Relaxed structures: MgZn2O3

Hydrostatic pressure was applied to MgZn2O3. The atoms and the lattice relaxed at each pressure.

MgZn2O3 (P3m1), at 4 GPa, relaxed in PBEsol (VASP):
{"group": "P3m1", "cell": {"a": 3.202, "c": 7.792}, "sites": [["Mg", "1a", 0, 0, 0.3363], ["O", "1a", 0, 0, 0.0852], ["O", "1b", "1/3", "2/3", 0.7492], ["O", "1c", "2/3", "1/3", 0.414], ["Zn", "1b", "1/3", "2/3", 0.0002], ["Zn", "1c", "2/3", "1/3", 0.6651]]}

MgZn2O3 (P3m1), at 8 GPa, relaxed in PBEsol (VASP):
{"group": "P3m1", "cell": {"a": 3.177, "c": 7.724}, "sites": [["Mg", "1a", 0, 0, 0.3363], ["O", "1a", 0, 0, 0.0853], ["O", "1b", "1/3", "2/3", 0.7492], ["O", "1c", "2/3", "1/3", 0.4136], ["Zn", "1b", "1/3", "2/3", 0.0005], ["Zn", "1c", "2/3", "1/3", 0.665]]}

MgZn2O3 (P3m1), at 8 GPa, relaxed in PBE (GPAW):
{"group": "P3m1", "cell": {"a": 3.209, "c": 7.815}, "sites": [["Mg", "1a", 0, 0, 0.3363], ["O", "1a", 0, 0, 0.0861], ["O", "1b", "1/3", "2/3", 0.7493], ["O", "1c", "2/3", "1/3", 0.4132], ["Zn", "1b", "1/3", "2/3", 0.0005], ["Zn", "1c", "2/3", "1/3", 0.6646]]}

MgZn2O3 (P3m1), at 12 GPa, relaxed in PBEsol (VASP):
{"group": "P3m1", "cell": {"a": 3.154, "c": 7.662}, "sites": [["Mg", "1a", 0, 0, 0.3364], ["O", "1a", 0, 0, 0.0854], ["O", "1b", "1/3", "2/3", 0.7492], ["O", "1c", "2/3", "1/3", 0.4133], ["Zn", "1b", "1/3", "2/3", 0.0008], ["Zn", "1c", "2/3", "1/3", 0.665]]}

MgZn2O3 (P3m1), at 12 GPa, relaxed in PBE (GPAW):
{"group": "P3m1", "cell": {"a": 3.184, "c": 7.749}, "sites": [["Mg", "1a", 0, 0, 0.3363], ["O", "1a", 0, 0, 0.0862], ["O", "1b", "1/3", "2/3", 0.7493], ["O", "1c", "2/3", "1/3", 0.4129], ["Zn", "1b", "1/3", "2/3", 0.0008], ["Zn", "1c", "2/3", "1/3", 0.6645]]}

MgZn2O3 (P3m1), at 16 GPa, relaxed in PBEsol (VASP):
{"group": "P3m1", "cell": {"a": 3.133, "c": 7.607}, "sites": [["Mg", "1a", 0, 0, 0.3364], ["O", "1a", 0, 0, 0.0855], ["O", "1b", "1/3", "2/3", 0.7492], ["O", "1c", "2/3", "1/3", 0.4129], ["Zn", "1b", "1/3", "2/3", 0.001], ["Zn", "1c", "2/3", "1/3", 0.6649]]}

MgZn2O3 (P3m1), at 16 GPa, relaxed in PBE (GPAW):
{"group": "P3m1", "cell": {"a": 3.161, "c": 7.689}, "sites": [["Mg", "1a", 0, 0, 0.3364], ["O", "1a", 0, 0, 0.0863], ["O", "1b", "1/3", "2/3", 0.7493], ["O", "1c", "2/3", "1/3", 0.4126], ["Zn", "1b", "1/3", "2/3", 0.001], ["Zn", "1c", "2/3", "1/3", 0.6644]]}
